Computed properties of Cs2GeTe2 (Ibam)

This crystal was derived from Cs2PbTe2 (Ibam) by replacing Pb by Ge.

Method
HSE06: hybrid DFT (VASP), gave the structure
r2SCAN: meta-GGA DFT (VASP), relaxed for itself
PET-OMAD-S+D3(BJ): machine-learned potential, relaxed for itself
PBEsol: plane-wave DFT (GPAW), relaxed for itself

Computing times, on virtual CPUs of a shared Intel Xeon server
Method | k-points | One run
HSE06 (VASP) | 2×2×2 | not given
PBEsol (GPAW) | 5×5×5 | 4.5 min on 6 CPUs
r2SCAN (VASP) | 5×5×5 | not given
PET-OMAD-S+D3(BJ) | n/a | under 1 s on 1 CPU
One run is the wall time to compute the 10-atom cell from scratch, at fixed geometry with those k-points, plus any analysis of its bands, orbitals and charges, which differs between methods. Semilocal runs correct the energies, forces and stresses of HSE06 (VASP) for a coarse k-mesh, and a single run's time leaves them out.

A machine-learned potential finds that this structure, once disturbed, distorts and gains at least 10 meV per atom. Spin-orbit coupling is left out of the properties listed below, though the crystal holds Te. The HSE06 k-mesh is coarse, which can put its gap about 0.05 eV off.

Properties
Method | Band gap (eV) | Formation energy (eV/atom) | Volume per atom (Å³) | Harmonic-mean electron mass (m_e)
HSE06 | 1.81 | −0.735 | 47.34 | n/a
r2SCAN | 1.56 | −0.801 | 47.22 | n/a
PET-OMAD-S+D3(BJ) | n/a | −0.669 | 41.69 | n/a
PBEsol | 1.27 | −0.671 | 44.83 | 1.031

In HSE06 the gap is indirect.

Stability
At 0 K, PET-OMAD-S+D3(BJ) finds it unstable, with imaginary vibration at the zone centre (down to 34i cm⁻¹).

Structure
The crystal is orthorhombic (Ibam). Its primitive cell in POSCAR format:
Cs2GeTe2
1.0
-4.0171 7.7692 3.7918
4.0171 -7.7692 3.7918
4.0171 7.7692 -3.7918
Te Cs Ge
4 4 2
Direct
0.6043 0.69 0.2943
0.3957 0.31 0.7057
0.8957 0.19 0.0857
0.1043 0.81 0.9143
0.8561 0.6766 0.5326
0.1439 0.3234 0.4674
0.6439 0.1766 0.8205
0.3561 0.8234 0.1795
0.75 0.75 0
0.25 0.25 0

Cs has 2 Ge at 3.92 and 6 Te at 3.91 to 4.17 Å.